Relaxed structures: Mg6La2Si3

One point defect at a time was put into Mg6La2Si3: Mg vacancy (7-fold site); La vacancy. The perfect cell has 66 atoms. Its lattice was held, and the atoms relaxed.

A neutral Mg vacancy (7-fold site) in Mg6La2Si3 (P31m), 66-atom cell, relaxed in r2SCAN:
65
Lattice="8.2125 0 -8.709 4.1063 -7.1123 8.709 -4.1063 -7.1123 -8.709" pbc="T T T"
Mg 5.812 -7.112 -13.073
Mg 3.266 -8.58 -13.04
Mg 3.266 -5.645 -13.04
Si 6.629 -11.473 -10.889
Mg 5.294 -9.192 -10.857
Si -0.925 -7.112 -10.872
Mg 1.726 -7.112 -10.854
Mg 5.294 -5.032 -10.857
Si 6.629 -2.752 -10.889
Mg 7.372 -12.76 -8.72
La 4.089 -11.844 -8.699
La 0.02 -9.473 -8.661
Mg -2.398 -7.112 -8.685
Mg 5.771 -7.112 -8.692
La 0.02 -4.752 -8.661
La 4.089 -2.381 -8.699
Mg 7.372 -1.464 -8.72
Mg 3.198 -8.546 -8.606
Mg 3.198 -5.679 -8.606
Si 6.658 -11.494 -6.527
Si 2.545 -9.975 -6.533
Mg 5.313 -9.229 -6.533
Si -0.866 -7.112 -6.526
Si 7.279 -7.112 -6.534
Mg 5.313 -4.995 -6.533
Si 2.545 -4.25 -6.533
Si 6.658 -2.73 -6.527
Mg 3.19 -8.546 -4.461
Mg 3.19 -5.679 -4.461
La 4.101 -11.847 -4.361
La 0.01 -9.479 -4.391
La 8.209 -9.476 -4.36
Mg 5.76 -7.112 -4.38
La 0.01 -4.746 -4.391
La 8.209 -4.749 -4.36
La 4.101 -2.377 -4.361
Mg 1.219 -12.133 -2.162
Si 2.532 -9.845 -2.209
Mg 5.292 -9.21 -2.22
Si -0.945 -7.112 -2.168
Mg 1.713 -7.112 -2.21
Si 7.253 -7.112 -2.203
Mg 9.898 -7.112 -2.175
Mg 5.292 -5.014 -2.22
Si 2.532 -4.379 -2.209
Mg 1.219 -2.091 -2.162
Si 6.639 -11.483 -2.144
Si 6.639 -2.742 -2.144
La 0 -9.476 -0.01
Mg 3.259 -8.582 -0.016
Mg 5.795 -7.112 -0.022
Mg 3.259 -5.642 -0.016
La 0 -4.748 -0.01
Mg 1.216 -12.162 2.18
Si 2.524 -9.854 2.174
Mg 5.308 -9.145 2.176
Mg 1.704 -7.112 2.174
Si 7.276 -7.112 2.173
Mg 9.919 -7.112 2.179
Mg 5.308 -5.08 2.176
Si 2.524 -4.371 2.174
Mg 1.216 -2.063 2.18
Mg 3.264 -8.577 4.361
Mg 5.809 -7.112 4.37
Mg 3.264 -5.647 4.361

A neutral Mg vacancy (7-fold site) in Mg6La2Si3 (P31m), 66-atom cell, relaxed in PBEsol:
65
Lattice="8.1482 0 -8.6148 4.0741 -7.0565 8.6148 -4.0741 -7.0565 -8.6148" pbc="T T T"
Mg 3.247 -8.516 -12.902
Mg 5.792 -7.057 -12.946
Mg 3.247 -5.597 -12.902
Si 6.566 -11.363 -10.766
Si -0.894 -7.057 -10.754
Si 6.566 -2.75 -10.766
Mg 5.242 -9.102 -10.732
Mg 1.728 -7.057 -10.743
Mg 5.242 -5.011 -10.732
Mg 7.321 -12.659 -8.621
La 4.06 -11.754 -8.607
La 0.017 -9.413 -8.579
Mg -2.352 -7.057 -8.573
Mg 5.723 -7.057 -8.592
La 0.017 -4.7 -8.579
La 4.06 -2.359 -8.607
Mg 7.321 -1.454 -8.621
Mg 3.154 -8.477 -8.501
Mg 3.154 -5.636 -8.501
Si 6.597 -11.384 -6.456
Si 2.504 -9.92 -6.464
Mg 5.262 -9.147 -6.462
Si -0.757 -7.057 -6.454
Si 7.24 -7.057 -6.462
Mg 5.262 -4.966 -6.462
Si 2.504 -4.193 -6.464
Si 6.597 -2.729 -6.456
Mg 3.145 -8.476 -4.428
Mg 3.145 -5.637 -4.428
La 4.072 -11.756 -4.313
La 0.006 -9.419 -4.333
La 8.146 -9.4 -4.312
Mg 5.711 -7.057 -4.336
La 0.006 -4.695 -4.333
La 8.146 -4.713 -4.312
La 4.072 -2.357 -4.313
Si 2.498 -9.785 -2.194
Mg 5.24 -9.124 -2.208
Mg 1.706 -7.057 -2.187
Si 7.217 -7.057 -2.185
Mg 5.24 -4.989 -2.208
Si 2.498 -4.328 -2.194
Mg 1.204 -12.056 -2.134
Si 6.577 -11.377 -2.118
Si -0.921 -7.057 -2.139
Mg 9.835 -7.057 -2.144
Si 6.577 -2.736 -2.118
Mg 1.204 -2.057 -2.134
La -0.002 -9.401 -0.007
Mg 3.227 -8.516 -0.022
Mg 5.754 -7.057 -0.028
Mg 3.227 -5.597 -0.022
La -0.002 -4.712 -0.007
Si 7.24 -7.057 2.147
Mg 1.213 -12.076 2.159
Si 2.491 -9.787 2.151
Mg 5.249 -9.051 2.15
Mg 1.704 -7.057 2.151
Mg 9.857 -7.057 2.157
Mg 5.249 -5.062 2.15
Si 2.491 -4.326 2.151
Mg 1.213 -2.037 2.159
Mg 3.234 -8.51 4.32
Mg 5.77 -7.057 4.324
Mg 3.234 -5.603 4.32

A neutral La vacancy in Mg6La2Si3 (P31m), 66-atom cell, relaxed in r2SCAN:
{"group": "R3", "cell": {"a": 14.225, "c": 26.127}, "sites": [["La", "3a", 0, 0, 0.0006], ["La", "3a", 0, 0, 0.3324], ["La", "3a", 0, 0, 0.5003], ["La", "3a", 0, 0, 0.6667], ["La", "3a", 0, 0, 0.8329], ["La", "9b", 0.0004, 0.6668, 0.3334], ["La", "9b", 0.0042, 0.6703, 0.5001], ["Mg", "9b", 0.0952, 0.23, 0.0839], ["Mg", "9b", 0.0957, 0.231, 0.2501], ["Mg", "9b", 0.0963, 0.2347, 0.5823], ["Mg", "9b", 0.0969, 0.2354, 0.4174], ["Mg", "9b", 0.0972, 0.5306, 0.5828], ["Mg", "9b", 0.0974, 0.5307, 0.4168], ["Mg", "9b", 0.1304, 0.4034, 0.4998], ["Mg", "9b", 0.1354, 0.3972, 0.1668], ["Mg", "9b", 0.1357, 0.4, 0.6654], ["Mg", "9b", 0.1358, 0.4002, 0.0016], ["Mg", "9b", 0.1376, 0.4018, 0.333], ["Mg", "9b", 0.1571, 0.4238, 0.8335], ["Si", "9b", 0.1967, 0.7446, 0.7463], ["Si", "9b", 0.1967, 0.7443, 0.9206], ["Si", "9b", 0.2041, 0.1252, 0.7505], ["Si", "9b", 0.2042, 0.7427, 0.2497], ["Si", "9b", 0.2042, 0.1255, 0.9156], ["Si", "9b", 0.2043, 0.7426, 0.084]]}

A neutral La vacancy in Mg6La2Si3 (P31m), 66-atom cell, relaxed in PBEsol:
{"group": "R3", "cell": {"a": 14.113, "c": 25.844}, "sites": [["La", "3a", 0, 0, 0.0001], ["La", "3a", 0, 0, 0.1662], ["La", "3a", 0, 0, 0.3334], ["La", "3a", 0, 0, 0.6663], ["La", "3a", 0, 0, 0.8336], ["La", "9b", 0.0009, 0.6669, 0.6667], ["La", "9b", 0.0044, 0.6705, 0.8334], ["Mg", "9b", 0.0945, 0.2307, 0.4168], ["Mg", "9b", 0.0949, 0.2319, 0.584], ["Mg", "9b", 0.0956, 0.2352, 0.9153], ["Mg", "9b", 0.0963, 0.2361, 0.7509], ["Mg", "9b", 0.0963, 0.5292, 0.9161], ["Mg", "9b", 0.0967, 0.5292, 0.7502], ["Mg", "9b", 0.1301, 0.4035, 0.8331], ["Mg", "9b", 0.1355, 0.3967, 0.5001], ["Mg", "9b", 0.1358, 0.3999, 0.9984], ["Mg", "9b", 0.136, 0.4003, 0.3351], ["Mg", "9b", 0.138, 0.4023, 0.6665], ["Mg", "9b", 0.1589, 0.4257, 0.1668], ["Si", "9b", 0.1952, 0.7422, 0.2542], ["Si", "9b", 0.1953, 0.7428, 0.0793], ["Si", "9b", 0.2031, 0.1263, 0.2487], ["Si", "9b", 0.2032, 0.7409, 0.5831], ["Si", "9b", 0.2032, 0.1262, 0.084], ["Si", "9b", 0.2033, 0.7407, 0.4174]]}
